Relaxed structures: LaLi5F8

In LaLi5F8, every La atom was replaced by Y or Lu. Each began in the structure of LaLi5F8, and the atoms and the lattice relaxed within its symmetry.

LaLi5F8 (I-4m2), relaxed in rMS-RPBEl (VASP):
{"group": "I-4m2", "cell": {"a": 6.969, "c": 6.707}, "sites": [["F", "8i", 0, 0.1842, 0.6493], ["F", "8i", 0, 0.2965, 0.0742], ["La", "2d", 0, 0.5, 0.75], ["Li", "2a", 0, 0, 0], ["Li", "8i", 0, 0.2281, 0.3534]]}

LaLi5F8 (I-4m2), relaxed in r2SCAN+SOC (our DFT code):
{"group": "I-4m2", "cell": {"a": 6.855, "c": 6.549}, "sites": [["F", "8i", 0, 0.18, 0.6497], ["F", "8i", 0, 0.2954, 0.0746], ["La", "2d", 0, 0.5, 0.75], ["Li", "2a", 0, 0, 0], ["Li", "8i", 0, 0.2244, 0.3522]]}

LaLi5F8 (I-4m2), relaxed in optB88-vdW (SIESTA):
{"group": "I-4m2", "cell": {"a": 6.876, "c": 6.699}, "sites": [["F", "8i", 0, 0.18, 0.6508], ["F", "8i", 0, 0.2992, 0.0743], ["La", "2d", 0, 0.5, 0.75], ["Li", "2a", 0, 0, 0], ["Li", "8i", 0, 0.2333, 0.3551]]}

YLi5F8 (I-4m2), relaxed in PBEsol (our DFT code):
{"group": "I-4m2", "cell": {"a": 6.609, "c": 6.383}, "sites": [["F", "8i", 0, 0.1878, 0.6574], ["F", "8i", 0, 0.3055, 0.0656], ["Li", "2a", 0, 0, 0], ["Li", "8i", 0, 0.2379, 0.3565], ["Y", "2d", 0, 0.5, 0.75]]}

YLi5F8 (I-4m2), relaxed in r2SCAN (our DFT code):
{"group": "I-4m2", "cell": {"a": 6.605, "c": 6.383}, "sites": [["F", "8i", 0, 0.1871, 0.6568], ["F", "8i", 0, 0.3044, 0.0666], ["Li", "2a", 0, 0, 0], ["Li", "8i", 0, 0.2364, 0.3561], ["Y", "2d", 0, 0.5, 0.75]]}

YLi5F8 (I-4m2), relaxed in r2SCAN+SOC (our DFT code):
{"group": "I-4m2", "cell": {"a": 6.605, "c": 6.383}, "sites": [["F", "8i", 0, 0.1871, 0.6568], ["F", "8i", 0, 0.3044, 0.0667], ["Li", "2a", 0, 0, 0], ["Li", "8i", 0, 0.2365, 0.3561], ["Y", "2d", 0, 0.5, 0.75]]}

YLi5F8 (I-4m2), relaxed in optB88-vdW (SIESTA):
{"group": "I-4m2", "cell": {"a": 6.664, "c": 6.506}, "sites": [["F", "8i", 0, 0.1876, 0.6579], ["F", "8i", 0, 0.3057, 0.066], ["Li", "2a", 0, 0, 0], ["Li", "8i", 0, 0.2406, 0.3577], ["Y", "2d", 0, 0.5, 0.75]]}

LuLi5F8 (I-4m2), relaxed in PBEsol (our DFT code):
{"group": "I-4m2", "cell": {"a": 6.558, "c": 6.344}, "sites": [["F", "8i", 0, 0.1897, 0.6588], ["F", "8i", 0, 0.3068, 0.0637], ["Li", "2a", 0, 0, 0], ["Li", "8i", 0, 0.2401, 0.3575], ["Lu", "2d", 0, 0.5, 0.75]]}

LuLi5F8 (I-4m2), relaxed in r2SCAN (our DFT code):
{"group": "I-4m2", "cell": {"a": 6.546, "c": 6.337}, "sites": [["F", "8i", 0, 0.1892, 0.6584], ["F", "8i", 0, 0.306, 0.0644], ["Li", "2a", 0, 0, 0], ["Li", "8i", 0, 0.2389, 0.3571], ["Lu", "2d", 0, 0.5, 0.75]]}

LuLi5F8 (I-4m2), relaxed in rMS-RPBEl (VASP):
{"group": "I-4m2", "cell": {"a": 6.701, "c": 6.462}, "sites": [["F", "8i", 0, 0.192, 0.6585], ["F", "8i", 0, 0.3072, 0.0633], ["Li", "2a", 0, 0, 0], ["Li", "8i", 0, 0.2398, 0.3577], ["Lu", "2d", 0, 0.5, 0.75]]}

LuLi5F8 (I-4m2), relaxed in r2SCAN+SOC (our DFT code):
{"group": "I-4m2", "cell": {"a": 6.544, "c": 6.337}, "sites": [["F", "8i", 0, 0.1893, 0.6584], ["F", "8i", 0, 0.306, 0.0645], ["Li", "2a", 0, 0, 0], ["Li", "8i", 0, 0.239, 0.3571], ["Lu", "2d", 0, 0.5, 0.75]]}

LuLi5F8 (I-4m2), relaxed in optB88-vdW (SIESTA):
{"group": "I-4m2", "cell": {"a": 6.618, "c": 6.46}, "sites": [["F", "8i", 0, 0.1891, 0.6596], ["F", "8i", 0, 0.307, 0.0639], ["Li", "2a", 0, 0, 0], ["Li", "8i", 0, 0.2425, 0.3586], ["Lu", "2d", 0, 0.5, 0.75]]}

YLi5F8 (I-4m2), held on the lattice of LaLi5F8, relaxed in HSE06 (our DFT code):
{"group": "I-4m2", "cell": {"a": 6.91, "c": 6.527}, "sites": [["F", "8i", 0, 0.1951, 0.6537], ["F", "8i", 0, 0.3047, 0.0649], ["Li", "2a", 0, 0, 0], ["Li", "8i", 0, 0.2324, 0.3535], ["Y", "2d", 0, 0.5, 0.75]]}

YLi5F8 (I-4m2), held on the lattice of LaLi5F8, relaxed in PBEsol (our DFT code):
{"group": "I-4m2", "cell": {"a": 6.843, "c": 6.543}, "sites": [["F", "8i", 0, 0.1934, 0.6556], ["F", "8i", 0, 0.3071, 0.0637], ["Li", "2a", 0, 0, 0], ["Li", "8i", 0, 0.2368, 0.3558], ["Y", "2d", 0, 0.5, 0.75]]}

YLi5F8 (I-4m2), held on the lattice of LaLi5F8, relaxed in r2SCAN (our DFT code):
{"group": "I-4m2", "cell": {"a": 6.855, "c": 6.549}, "sites": [["F", "8i", 0, 0.1925, 0.655], ["F", "8i", 0, 0.3058, 0.0644], ["Li", "2a", 0, 0, 0], ["Li", "8i", 0, 0.234, 0.3547], ["Y", "2d", 0, 0.5, 0.75]]}

YLi5F8 (I-4m2), held on the lattice of LaLi5F8, relaxed in r2SCAN+SOC (our DFT code):
{"group": "I-4m2", "cell": {"a": 6.855, "c": 6.549}, "sites": [["F", "8i", 0, 0.1925, 0.655], ["F", "8i", 0, 0.3058, 0.0644], ["Li", "2a", 0, 0, 0], ["Li", "8i", 0, 0.234, 0.3547], ["Y", "2d", 0, 0.5, 0.75]]}

YLi5F8 (I-4m2), held on the lattice of LaLi5F8, relaxed in optB88-vdW (SIESTA):
{"group": "I-4m2", "cell": {"a": 6.876, "c": 6.698}, "sites": [["F", "8i", 0, 0.1924, 0.6568], ["F", "8i", 0, 0.3073, 0.0645], ["Li", "2a", 0, 0, 0], ["Li", "8i", 0, 0.2398, 0.3572], ["Y", "2d", 0, 0.5, 0.75]]}
